Relaxed structures: Pb2MoO5

A uniaxial stress strained Pb2MoO5 along [100]. Positive strain is tensile. The atoms and the rest of the lattice relaxed, so that the only stress is the imposed one.

Pb2MoO5 (C2/m), relaxed in PBEsol (Quantum ESPRESSO):
{"group": "C2/m", "cell": {"a": 14.129, "b": 5.778, "c": 7.297, "beta": 113.0}, "sites": [["Mo", "4i", 0.1696, 0, 0.6597], ["O", "4g", 0, 0.2533, 0], ["O", "4i", 0.089, 0, 0.4001], ["O", "4i", 0.1997, 0.5, 0.308], ["O", "8j", 0.1466, 0.2442, 0.7821], ["Pb", "4i", 0.0111, 0.5, 0.2556], ["Pb", "4i", 0.1367, 0, 0.1116]]}

Pb2MoO5 (C2/m), relaxed in optB88-vdW (CP2K):
{"group": "C2/m", "cell": {"a": 14.376, "b": 5.927, "c": 7.461, "beta": 113.79}, "sites": [["Mo", "4i", 0.1689, 0, 0.6578], ["O", "4g", 0, 0.2534, 0], ["O", "4i", 0.0845, 0, 0.401], ["O", "4i", 0.202, 0.5, 0.3178], ["O", "8j", 0.1498, 0.2417, 0.7824], ["Pb", "4i", 0.0107, 0.5, 0.2541], ["Pb", "4i", 0.1384, 0, 0.1149]]}

Pb2MoO5 (C2/m), +1% uniaxial strain along [100], relaxed in PBEsol (Quantum ESPRESSO):
{"group": "C2/m", "cell": {"a": 14.268, "b": 5.757, "c": 7.303, "beta": 113.37}, "sites": [["Mo", "4i", 0.17, 0, 0.6615], ["O", "4g", 0, 0.2529, 0], ["O", "4i", 0.091, 0, 0.4005], ["O", "4i", 0.1996, 0.5, 0.3015], ["O", "8j", 0.1454, 0.2449, 0.7813], ["Pb", "4i", 0.0124, 0.5, 0.2563], ["Pb", "4i", 0.1362, 0, 0.1109]]}

Pb2MoO5 (C2/m), +1% uniaxial strain along [100], relaxed in optB88-vdW (CP2K):
{"group": "C2/m", "cell": {"a": 14.522, "b": 5.908, "c": 7.474, "beta": 114.04}, "sites": [["Mo", "4i", 0.1703, 0, 0.6603], ["O", "4g", 0, 0.2528, 0], ["O", "4i", 0.0885, 0, 0.4021], ["O", "4i", 0.2004, 0.5, 0.308], ["O", "8j", 0.1489, 0.2422, 0.7814], ["Pb", "4i", 0.0119, 0.5, 0.2544], ["Pb", "4i", 0.1377, 0, 0.1133]]}

Pb2MoO5 (C2/m), +2% uniaxial strain along [100], relaxed in PBEsol (Quantum ESPRESSO):
{"group": "C2/m", "cell": {"a": 14.41, "b": 5.735, "c": 7.309, "beta": 113.76}, "sites": [["Mo", "4i", 0.1702, 0, 0.663], ["O", "4g", 0, 0.2526, 0], ["O", "4i", 0.0927, 0, 0.4006], ["O", "4i", 0.1998, 0.5, 0.2959], ["O", "8j", 0.1444, 0.2456, 0.7805], ["Pb", "4i", 0.0136, 0.5, 0.257], ["Pb", "4i", 0.1357, 0, 0.1104]]}

Pb2MoO5 (C2/m), +2% uniaxial strain along [100], relaxed in optB88-vdW (CP2K):
{"group": "C2/m", "cell": {"a": 14.666, "b": 5.884, "c": 7.47, "beta": 114.43}, "sites": [["Mo", "4i", 0.17, 0, 0.6604], ["O", "4g", 0, 0.2531, 0], ["O", "4i", 0.0885, 0, 0.4008], ["O", "4i", 0.2016, 0.5, 0.3067], ["O", "8j", 0.148, 0.2432, 0.7804], ["Pb", "4i", 0.0133, 0.5, 0.2558], ["Pb", "4i", 0.1371, 0, 0.1128]]}

Pb2MoO5 (C2/m), +3% uniaxial strain along [100], relaxed in PBEsol (Quantum ESPRESSO):
{"group": "C2/m", "cell": {"a": 14.552, "b": 5.716, "c": 7.314, "beta": 114.09}, "sites": [["Mo", "4i", 0.1706, 0, 0.6644], ["O", "4g", 0, 0.2524, 0], ["O", "4i", 0.0944, 0, 0.4007], ["O", "4i", 0.2, 0.5, 0.2908], ["O", "8j", 0.1435, 0.2462, 0.7796], ["Pb", "4i", 0.0146, 0.5, 0.2575], ["Pb", "4i", 0.1352, 0, 0.1097]]}

Pb2MoO5 (C2/m), +3% uniaxial strain along [100], relaxed in optB88-vdW (CP2K):
{"group": "C2/m", "cell": {"a": 14.811, "b": 5.865, "c": 7.469, "beta": 114.79}, "sites": [["Mo", "4i", 0.17, 0, 0.6618], ["O", "4g", 0, 0.253, 0], ["O", "4i", 0.0892, 0, 0.4009], ["O", "4i", 0.2024, 0.5, 0.3036], ["O", "8j", 0.1473, 0.2438, 0.7804], ["Pb", "4i", 0.0143, 0.5, 0.2567], ["Pb", "4i", 0.1366, 0, 0.1127]]}

Pb2MoO5 (C2/m), +3% uniaxial strain along [100], other dimensions held, relaxed in PBEsol (Quantum ESPRESSO):
{"group": "C2/m", "cell": {"a": 14.552, "b": 5.778, "c": 7.33, "beta": 113.62}, "sites": [["Mo", "4i", 0.1713, 0, 0.6628], ["O", "4g", 0, 0.2523, 0], ["O", "4i", 0.097, 0, 0.4003], ["O", "4i", 0.1992, 0.5, 0.2898], ["O", "8j", 0.1431, 0.2439, 0.7762], ["Pb", "4i", 0.0144, 0.5, 0.2557], ["Pb", "4i", 0.1344, 0, 0.1066]]}

Pb2MoO5 (C2/m), +3% uniaxial strain along [100], other dimensions held, relaxed in optB88-vdW (CP2K):
{"group": "C2/m", "cell": {"a": 14.811, "b": 5.927, "c": 7.498, "beta": 114.39}, "sites": [["Mo", "4i", 0.1714, 0, 0.6626], ["O", "4g", 0, 0.2527, 0], ["O", "4i", 0.0928, 0, 0.4029], ["O", "4i", 0.2004, 0.5, 0.2984], ["O", "8j", 0.1474, 0.2415, 0.7791], ["Pb", "4i", 0.0137, 0.5, 0.2542], ["Pb", "4i", 0.136, 0, 0.1111]]}
